Relaxed structures: YScAlN3

In YScAlN3, every Sc atom was replaced by Ga or In. Each began in the structure of YScAlN3, and the atoms and the lattice relaxed within its symmetry.

YGaAlN3 (P3m1), relaxed in PBE (Quantum ESPRESSO):
{"group": "P3m1", "cell": {"a": 3.164, "c": 7.603}, "sites": [["Al", "1b", "1/3", "2/3", 0.3442], ["Ga", "1c", "2/3", "1/3", 0.6577], ["N", "1a", 0, 0, 0.4906], ["N", "1b", "1/3", "2/3", 0.8103], ["N", "1c", "2/3", "1/3", 0.1942], ["Y", "1a", 0, 0, 0.003]]}

YInAlN3 (P3m1), relaxed in PBE (Quantum ESPRESSO):
{"group": "P3m1", "cell": {"a": 3.263, "c": 7.863}, "sites": [["Al", "1b", "1/3", "2/3", 0.3367], ["In", "1c", "2/3", "1/3", 0.6579], ["N", "1a", 0, 0, 0.4735], ["N", "1b", "1/3", "2/3", 0.8295], ["N", "1c", "2/3", "1/3", 0.1913], ["Y", "1a", 0, 0, 0.011]]}

YGaAlN3 (P3m1), held on the lattice of YScAlN3, relaxed in PBE (Quantum ESPRESSO):
{"group": "P3m1", "cell": {"a": 3.209, "c": 7.772}, "sites": [["Al", "1b", "1/3", "2/3", 0.3443], ["Ga", "1c", "2/3", "1/3", 0.659], ["N", "1a", 0, 0, 0.4894], ["N", "1b", "1/3", "2/3", 0.8112], ["N", "1c", "2/3", "1/3", 0.1923], ["Y", "1a", 0, 0, 0.0038]]}
